V6Pd7Zn8Al8 (Fm-3m)

The starting structure is that of Ti6Pd7Al16 (Fm-3m), with Ti replaced by V, and the Al on one of its sites replaced by Zn.

Method
VASP relaxed the atoms and the lattice in PBE, with PBE PAW potentials (Al, V_pv, Zn, Pd), a 520 eV cutoff, Gaussian smearing of 0.1 eV and 4×4×4 k-points along the computed cell's own vectors. The spins are collinear and spin–orbit coupling is left out, so no moment has an orbital part. An atom's moment is the part within a sphere round it, so the atoms' moments needn't add up to the cell's. In a test, a search of spin orders like the one below ended with antiparallel spins for three in four known antiferromagnets, and with parallel ones for seven in eight ferromagnets.

Computing times, on virtual CPUs of a shared server
Method | k-points | Work | Runs | Total CPU time
PBE (VASP) | 4×4×4 | 1 cell of 29 atoms, relaxed | 5 | 7.8 h
A total includes any relaxation, mostly from another method's geometry, and further runs for band edges, spin states, other properties or references, whose cells and meshes can differ.

A machine-learned potential finds that the relaxed structure, once disturbed, distorts and gains about 25 meV per atom or more. The PBE formation energy is against the pure elements, each relaxed by the same method, and has no fitted corrections. In a test on known compounds, such values lay typically 0.05 eV per atom from measured enthalpies, and over 0.18 in one case of ten. It doesn't show whether the crystal is stable against other compounds.

Structure
The crystal is cubic, Fm-3m (No. 225), with a = 12.122 Å. These and the sites are of the conventional cell, and the computed one has 29 atoms.

Element | Site | Position | Spin moment in PBE (μB)
Al | 32f | 0.1613, 0.1613, 0.3387 | 0.00
V | 24e | 0, 0, 0.3446 | 0.00
Zn | 32f | 0.1194, 0.1194, 0.1194 | 0.00
Pd | 4a | 0, 0, 0 | 0.00
Pd | 24d | 0, 1/4, 1/4 | 0.00

Results
Net spin moment of the 29-atom cell: PBE gives 0.03 μB
Formation energy: PBE gives −0.307 eV/atom
Volume: PBE gives 15.35 Å³ per atom

In PBE the state given has no atom with a moment of 0.1 μB or more, and no gap or one of under 0.1 eV. Its spins started with sizes of 2.5 μB on V. The crystal was first relaxed from a start with parallel spins, and two other patterns of signs were then tried at that geometry. The first state is the one given. The nearest other had parallel spins, with a net moment of 0.53 μB for this cell, and lay within 1 meV per atom of V of it, above or below. So small a difference leaves the true order open. The relaxation kept the symmetry of the atoms and their starting spins. Any distortions of under 0.02 Å were then averaged out.